Relaxed structures: HfZrO4

Shear strain was applied to HfZrO4 between [110] and [001]. The strain is the decrease of the right angle between them, in hundredths of a radian. Only the atoms relaxed in the strained cells.

HfZrO4 (I-4m2), relaxed in vdW-DF-cx (VASP):
{"group": "I-4m2", "cell": {"a": 4.003, "c": 10.545}, "sites": [["Hf", "2c", 0, 0.5, 0.25], ["O", "4e", 0, 0, 0.2044], ["O", "4f", 0, 0.5, 0.0492], ["Zr", "2a", 0, 0, 0]]}

HfZrO4 (I-4m2), relaxed in r2SCAN+D3(BJ)-ATM (our DFT code):
{"group": "I-4m2", "cell": {"a": 3.999, "c": 10.599}, "sites": [["Hf", "2c", 0, 0.5, 0.25], ["O", "4e", 0, 0, 0.2033], ["O", "4f", 0, 0.5, 0.0495], ["Zr", "2a", 0, 0, 0]]}

HfZrO4 (I-4m2), relaxed in optB88-vdW (SIESTA):
{"group": "I-4m2", "cell": {"a": 4.026, "c": 10.661}, "sites": [["Hf", "2c", 0, 0.5, 0.25], ["O", "4e", 0, 0, 0.2036], ["O", "4f", 0, 0.5, 0.0496], ["Zr", "2a", 0, 0, 0]]}

HfZrO4 (I-4m2), +1.5% shear strain between [110] and [001], relaxed in r2SCAN (our DFT code):
{"group": "C2", "cell": {"a": 5.661, "b": 5.661, "c": 5.981, "beta": 117.38}, "sites": [["Hf", "2b", 0, 0.7469, 0.5], ["O", "4c", 0.2019, 0.7536, 0.9005], ["O", "4c", 0.2047, 0.9963, 0.4061], ["Zr", "2a", 0, 0.0033, 0]]}

HfZrO4 (I-4m2), +1.5% shear strain between [110] and [001], relaxed in PBEsol (our DFT code):
{"group": "C2", "cell": {"a": 5.644, "b": 5.644, "c": 5.963, "beta": 117.38}, "sites": [["Hf", "2b", 0, 0.7469, 0.5], ["O", "4c", 0.2023, 0.7539, 0.9009], ["O", "4c", 0.2047, 0.9961, 0.4056], ["Zr", "2a", 0, 0.0033, 0]]}

HfZrO4 (I-4m2), +1.5% shear strain between [110] and [001], relaxed in vdW-DF-cx (VASP):
{"group": "C2", "cell": {"a": 5.661, "b": 5.661, "c": 5.947, "beta": 117.56}, "sites": [["Hf", "2b", 0, 0.7468, 0.5], ["O", "4c", 0.2023, 0.7537, 0.9015], ["O", "4c", 0.206, 0.9963, 0.4088], ["Zr", "2a", 0, 0.0033, 0]]}

HfZrO4 (I-4m2), +1.5% shear strain between [110] and [001], relaxed in optB88-vdW (SIESTA):
{"group": "C2", "cell": {"a": 5.694, "b": 5.694, "c": 6.005, "beta": 117.44}, "sites": [["Hf", "2b", 0, 0.7469, 0.5], ["O", "4c", 0.202, 0.7536, 0.9007], ["O", "4c", 0.2053, 0.9963, 0.4071], ["Zr", "2a", 0, 0.0033, 0]]}

HfZrO4 (I-4m2), +3% shear strain between [110] and [001], relaxed in r2SCAN (our DFT code):
{"group": "C2", "cell": {"a": 5.661, "b": 5.661, "c": 5.943, "beta": 116.71}, "sites": [["Hf", "2b", 0, 0.7438, 0.5], ["O", "4c", 0.2033, 0.7572, 0.9003], ["O", "4c", 0.2063, 0.9926, 0.4058], ["Zr", "2a", 0, 0.0065, 0]]}

HfZrO4 (I-4m2), +3% shear strain between [110] and [001], relaxed in PBEsol (our DFT code):
{"group": "C2", "cell": {"a": 5.645, "b": 5.644, "c": 5.926, "beta": 116.71}, "sites": [["Hf", "2b", 0, 0.7438, 0.5], ["O", "4c", 0.2038, 0.7576, 0.9006], ["O", "4c", 0.2063, 0.9922, 0.4053], ["Zr", "2a", 0, 0.0065, 0]]}

HfZrO4 (I-4m2), +3% shear strain between [110] and [001], relaxed in vdW-DF-cx (VASP):
{"group": "C2", "cell": {"a": 5.661, "b": 5.661, "c": 5.91, "beta": 116.89}, "sites": [["Hf", "2b", 0, 0.7437, 0.5], ["O", "4c", 0.2038, 0.7573, 0.9012], ["O", "4c", 0.2076, 0.9926, 0.4084], ["Zr", "2a", 0, 0.0066, 0]]}

HfZrO4 (I-4m2), +3% shear strain between [110] and [001], relaxed in optB88-vdW (SIESTA):
{"group": "C2", "cell": {"a": 5.695, "b": 5.694, "c": 5.968, "beta": 116.77}, "sites": [["Hf", "2b", 0, 0.7437, 0.5], ["O", "4c", 0.2034, 0.7573, 0.9004], ["O", "4c", 0.2068, 0.9926, 0.4069], ["Zr", "2a", 0, 0.0067, 0]]}

HfZrO4 (I-4m2), +4.5% shear strain between [110] and [001], relaxed in r2SCAN (our DFT code):
{"group": "C2", "cell": {"a": 5.662, "b": 5.661, "c": 5.906, "beta": 116.03}, "sites": [["Hf", "2b", 0, 0.7407, 0.5], ["O", "4c", 0.2046, 0.7608, 0.8998], ["O", "4c", 0.2077, 0.989, 0.4053], ["Zr", "2a", 0, 0.0097, 0]]}

HfZrO4 (I-4m2), +4.5% shear strain between [110] and [001], relaxed in PBEsol (our DFT code):
{"group": "C2", "cell": {"a": 5.646, "b": 5.644, "c": 5.889, "beta": 116.03}, "sites": [["Hf", "2b", 0, 0.7407, 0.5], ["O", "4c", 0.2054, 0.7615, 0.9001], ["O", "4c", 0.2079, 0.9883, 0.4047], ["Zr", "2a", 0, 0.0097, 0]]}

HfZrO4 (I-4m2), +4.5% shear strain between [110] and [001], relaxed in vdW-DF-cx (VASP):
{"group": "C2", "cell": {"a": 5.662, "b": 5.661, "c": 5.873, "beta": 116.21}, "sites": [["Hf", "2b", 0, 0.7406, 0.5], ["O", "4c", 0.2051, 0.7609, 0.9007], ["O", "4c", 0.209, 0.9888, 0.4079], ["Zr", "2a", 0, 0.0099, 0]]}

HfZrO4 (I-4m2), +4.5% shear strain between [110] and [001], relaxed in r2SCAN+D3(BJ)-ATM (our DFT code):
{"group": "C2", "cell": {"a": 5.656, "b": 5.655, "c": 5.895, "beta": 116.06}, "sites": [["Hf", "2b", 0, 0.7406, 0.5], ["O", "4c", 0.205, 0.761, 0.9001], ["O", "4c", 0.208, 0.9888, 0.4057], ["Zr", "2a", 0, 0.0098, 0]]}

HfZrO4 (I-4m2), +4.5% shear strain between [110] and [001], relaxed in optB88-vdW (SIESTA):
{"group": "C2", "cell": {"a": 5.696, "b": 5.694, "c": 5.931, "beta": 116.09}, "sites": [["Hf", "2b", 0, 0.7406, 0.5], ["O", "4c", 0.2047, 0.7608, 0.8999], ["O", "4c", 0.2083, 0.9889, 0.4063], ["Zr", "2a", 0, 0.01, 0]]}
